Relaxed structures: MgSe

In MgSe, one Mg atom in 24 was replaced by Ga or Ag. All runs used one cell of 48 atoms, in which the atoms and the lattice relaxed.

Ga substituting for Mg in MgSe (P63mc), 1 in 24, spin-polarized, relaxed in HSE06:
{"group": "R3", "cell": {"a": 14.669, "c": 20.458}, "sites": [["Ga", "3a", 0, 0, 0.9996], ["Mg", "3a", 0, 0, 0.333], ["Mg", "3a", 0, 0, 0.667], ["Mg", "9b", 0, 0.3332, 0.1665], ["Mg", "9b", 0.0001, 0.8336, 0.4999], ["Mg", "9b", 0.0014, 0.5006, 0.333], ["Mg", "9b", 0.1659, 0.6668, 0.8338], ["Mg", "9b", 0.1661, 0.6667, 0.4991], ["Mg", "9b", 0.1665, 0.3335, 0.3332], ["Mg", "9b", 0.1672, 0.3346, 0.0002], ["Se", "3a", 0, 0, 0.1281], ["Se", "3a", 0, 0, 0.4594], ["Se", "3a", 0, 0, 0.7934], ["Se", "9b", 0.0001, 0.3336, 0.6262], ["Se", "9b", 0.0001, 0.8301, 0.9588], ["Se", "9b", 0.0003, 0.4998, 0.1262], ["Se", "9b", 0.0006, 0.8337, 0.2933], ["Se", "9b", 0.1664, 0.1658, 0.6263], ["Se", "9b", 0.1666, 0.8332, 0.1265], ["Se", "9b", 0.1666, 0.3336, 0.7926]]}

Ga substituting for Mg in MgSe (P63mc), 1 in 24, spin-polarized, relaxed in PBEsol:
{"group": "R3", "cell": {"a": 14.633, "c": 20.368}, "sites": [["Ga", "3a", 0, 0, 0], ["Mg", "3a", 0, 0, 0.3328], ["Mg", "3a", 0, 0, 0.6666], ["Mg", "9b", 0.0001, 0.3332, 0.1665], ["Mg", "9b", 0.0001, 0.8335, 0.4998], ["Mg", "9b", 0.0009, 0.5003, 0.333], ["Mg", "9b", 0.1658, 0.6668, 0.8336], ["Mg", "9b", 0.1664, 0.6667, 0.4991], ["Mg", "9b", 0.1666, 0.3335, 0.3332], ["Mg", "9b", 0.1669, 0.3341, 0], ["Se", "3a", 0, 0, 0.1269], ["Se", "3a", 0, 0, 0.4595], ["Se", "3a", 0, 0, 0.7932], ["Se", "9b", 0, 0.3335, 0.6263], ["Se", "9b", 0, 0.5002, 0.7931], ["Se", "9b", 0.0001, 0.8328, 0.9594], ["Se", "9b", 0.0001, 0.4998, 0.1264], ["Se", "9b", 0.0003, 0.8334, 0.2932], ["Se", "9b", 0.1666, 0.3335, 0.7928], ["Se", "9b", 0.1666, 0.1662, 0.6263]]}

Ga substituting for Mg in MgSe (P63mc), 1 in 24, spin-polarized, relaxed in r2SCAN:
{"group": "R3", "cell": {"a": 14.645, "c": 20.458}, "sites": [["Ga", "3a", 0, 0, 0.9997], ["Mg", "3a", 0, 0, 0.3331], ["Mg", "3a", 0, 0, 0.667], ["Mg", "9b", 0, 0.3332, 0.1666], ["Mg", "9b", 0.0001, 0.8336, 0.5], ["Mg", "9b", 0.0012, 0.5004, 0.3331], ["Mg", "9b", 0.1659, 0.6668, 0.8338], ["Mg", "9b", 0.1662, 0.6667, 0.4992], ["Mg", "9b", 0.1666, 0.3334, 0.3333], ["Mg", "9b", 0.1671, 0.3345, 0.0003], ["Se", "3a", 0, 0, 0.1279], ["Se", "3a", 0, 0, 0.4594], ["Se", "3a", 0, 0, 0.7933], ["Se", "9b", 0, 0.3335, 0.6261], ["Se", "9b", 0.0001, 0.8302, 0.9587], ["Se", "9b", 0.0003, 0.4998, 0.1261], ["Se", "9b", 0.0005, 0.8337, 0.2932], ["Se", "9b", 0.1664, 0.1659, 0.6263], ["Se", "9b", 0.1666, 0.3336, 0.7926], ["Se", "9b", 0.1666, 0.8332, 0.1264]]}

Ag substituting for Mg in MgSe (P63mc), 1 in 24, spin-polarized, relaxed in HSE06:
{"group": "R3", "cell": {"a": 14.718, "c": 20.269}, "sites": [["Ag", "3a", 0, 0, 0.1619], ["Mg", "3a", 0, 0, 0.4985], ["Mg", "3a", 0, 0, 0.8354], ["Mg", "9b", 0.0003, 0.5007, 0.1658], ["Mg", "9b", 0.0004, 0.8289, 0.3291], ["Mg", "9b", 0.0007, 0.8347, 0.6668], ["Mg", "9b", 0.0007, 0.3325, 0.6665], ["Mg", "9b", 0.0032, 0.5013, 0.5003], ["Mg", "9b", 0.167, 0.1659, 0.0029], ["Mg", "9b", 0.1682, 0.3367, 0.1648], ["Se", "3a", 0, 0, 0.2918], ["Se", "3a", 0, 0, 0.6255], ["Se", "3a", 0, 0, 0.9629], ["Se", "9b", 0.0001, 0.501, 0.2934], ["Se", "9b", 0.0009, 0.3338, 0.4602], ["Se", "9b", 0.0017, 0.8359, 0.4568], ["Se", "9b", 0.0029, 0.5005, 0.6277], ["Se", "9b", 0.1603, 0.6672, 0.7966], ["Se", "9b", 0.1656, 0.1645, 0.7938], ["Se", "9b", 0.1675, 0.3364, 0.2923]]}

Ag substituting for Mg in MgSe (P63mc), 1 in 24, spin-polarized, relaxed in PBEsol:
{"group": "R3", "cell": {"a": 14.683, "c": 20.175}, "sites": [["Ag", "3a", 0, 0, 0.1628], ["Mg", "3a", 0, 0, 0.4981], ["Mg", "3a", 0, 0, 0.8348], ["Mg", "9b", 0.0003, 0.5008, 0.1657], ["Mg", "9b", 0.0005, 0.8309, 0.3289], ["Mg", "9b", 0.0005, 0.3325, 0.6662], ["Mg", "9b", 0.0006, 0.8345, 0.6664], ["Mg", "9b", 0.0028, 0.5011, 0.5004], ["Mg", "9b", 0.1666, 0.1654, 0.0027], ["Mg", "9b", 0.1679, 0.3362, 0.1647], ["Se", "3a", 0, 0, 0.2912], ["Se", "3a", 0, 0, 0.6255], ["Se", "3a", 0, 0, 0.9624], ["Se", "9b", 0.001, 0.3339, 0.4604], ["Se", "9b", 0.0014, 0.8353, 0.457], ["Se", "9b", 0.0028, 0.5007, 0.6281], ["Se", "9b", 0.1628, 0.6673, 0.7971], ["Se", "9b", 0.1658, 0.1649, 0.7938], ["Se", "9b", 0.1659, 0.8324, 0.6269], ["Se", "9b", 0.1675, 0.3359, 0.2924]]}

Ag substituting for Mg in MgSe (P63mc), 1 in 24, spin-polarized, relaxed in r2SCAN:
{"group": "R3", "cell": {"a": 14.689, "c": 20.287}, "sites": [["Ag", "3a", 0, 0, 0.996], ["Mg", "3a", 0, 0, 0.332], ["Mg", "3a", 0, 0, 0.6686], ["Mg", "9b", 0.0002, 0.5006, 0.9993], ["Mg", "9b", 0.0004, 0.8301, 0.163], ["Mg", "9b", 0.0005, 0.8345, 0.5001], ["Mg", "9b", 0.0006, 0.3326, 0.4998], ["Mg", "9b", 0.003, 0.5011, 0.3337], ["Mg", "9b", 0.167, 0.166, 0.8358], ["Mg", "9b", 0.1679, 0.3364, 0.9985], ["Se", "3a", 0, 0, 0.125], ["Se", "3a", 0, 0, 0.4589], ["Se", "3a", 0, 0, 0.7959], ["Se", "9b", 0.0001, 0.5009, 0.1266], ["Se", "9b", 0.0008, 0.3337, 0.2934], ["Se", "9b", 0.0015, 0.8356, 0.2904], ["Se", "9b", 0.0024, 0.5004, 0.4608], ["Se", "9b", 0.1604, 0.6671, 0.6293], ["Se", "9b", 0.1657, 0.1646, 0.627], ["Se", "9b", 0.1674, 0.3359, 0.1258]]}
